Magnetic moments of InZnVO4 (P2221)

The starting structure is that of LiZnNbO4 (P4122), with Nb replaced by V, and Li replaced by In.

Method
VASP relaxed the atoms and the lattice in PBE+U, with PBE PAW potentials (O, V_pv, Zn, In_d), a 520 eV cutoff, Gaussian smearing of 0.05 eV, U = 3.25 eV on V d and 4×4×3 k-points along the computed cell's own vectors. r2SCAN was run once at that geometry, with no U, from the same starting spins. The spins are collinear and spin–orbit coupling is left out, so no moment has an orbital part. An atom's moment is the part within a sphere round it, so the atoms' moments needn't add up to the cell's. In a test, such moments on V to Ni lay typically 0.2 to 0.4 μB from measured ordered moments. In a test, a search of spin orders like the one below ended with antiparallel spins for three in four known antiferromagnets, and with parallel ones for seven in eight ferromagnets.

Computing times, on virtual CPUs of a shared Intel Xeon server
Method | k-points | Work | Runs | Total CPU time
PBE+U (VASP) | 4×4×3 | 1 cell of 28 atoms, relaxed | 9 | 27 h
r2SCAN (VASP) | 4×4×3 | 1 cell of 28 atoms, fixed geometry | 1 | 10 h
A total includes any relaxation, mostly from another method's geometry, and further runs for band edges, spin states, other properties or references, whose cells and meshes can differ.

The relaxed crystal lies within 0.1 Å of the higher symmetry P4122. In a test of crystals so near a higher symmetry, about one in twenty had stopped over 1 meV per atom short of its minimum. The PBE+U formation energy is against the pure elements, each relaxed by the same method but with no U on V. It includes the fitted corrections of Wang et al. (2021) that the Materials Project uses: −0.687 eV for each O and −1.700 eV for each V. In a test on known compounds, such values lay typically 0.05 eV per atom from measured enthalpies, and over 0.18 in one case of ten. It doesn't show whether the crystal is stable against other compounds.

Structure
The crystal is orthorhombic (P2221). Its 28-atom cell in fractional coordinates:
a, b, c = 6.252, 6.251, 8.757 Å; α, β, γ = 90°, 90°, 90°
O 0.2622 0.9754 0.0004
O 0.0264 0.2638 0.2491
O 0.9736 0.7362 0.7491
O 0.2622 0.0246 0.4996
O 0.7378 0.9754 0.9996
O 0.7378 0.0246 0.5004
O 0.9736 0.2638 0.7509
O 0.0264 0.7362 0.2509
O 0.2628 0.5097 0.0141
O 0.492 0.2644 0.266
O 0.508 0.7356 0.766
O 0.2628 0.4903 0.4859
O 0.7372 0.5097 0.9859
O 0.7372 0.4903 0.5141
O 0.508 0.2644 0.734
O 0.492 0.7356 0.234
V 0.5 0.2617 0.5
V 0.7401 0.5 0.75
V 0.2599 0.5 0.25
V 0.5 0.7383 0
Zn 0.2495 0.2506 0.8754
Zn 0.7505 0.2506 0.1246
Zn 0.2495 0.7494 0.6246
Zn 0.7505 0.7494 0.3754
In 0 0.2601 0.5
In 0.7406 0 0.75
In 0.2594 0 0.25
In 0 0.7399 0

Spin moments in μB, in the same order of atoms:
PBE+U: 0.01 0.00 −0.01 0.00 0.01 0.00 0.00 −0.01 0.00 −0.02 0.01 0.00 0.00 0.00 −0.02 0.01 1.89 1.88 1.88 −1.88 0.00 0.00 0.00 0.00 0.02 0.00 0.00 0.00
r2SCAN: 0.01 0.00 −0.01 0.00 0.01 0.00 0.00 −0.01 0.00 −0.02 0.00 0.00 0.00 0.00 −0.02 0.00 1.84 1.83 1.83 −1.81 0.00 0.00 0.01 0.01 0.02 0.00 0.00 0.00

Results
Property | Method and value
Net spin moment of the 28-atom cell | PBE+U gives 4.00 μB, r2SCAN gives 4.00 μB
Formation energy | PBE+U gives −2.116 eV/atom
Volume | PBE+U gives 12.22 Å³ per atom

In PBE+U the state given has antiparallel spins that don't cancel, and a gap at the computed k-points. Its spins started with sizes of 3 μB on V. The crystal was first relaxed from a start with parallel spins, and two other patterns of signs were then tried at that geometry. The lower lay 293 meV per atom of V below the first state, so it was relaxed in its turn and is the one given. The first had parallel spins, with a net moment of 8.00 μB for this cell. An order that wasn't tried may lie lower. The relaxation kept the symmetry of the atoms and their starting spins. Any distortions of under 0.02 Å were then averaged out. The crystal started in the space group P4122 and ended in P2221. That change may belong to this one state at 0 K, and need not be seen in a sample.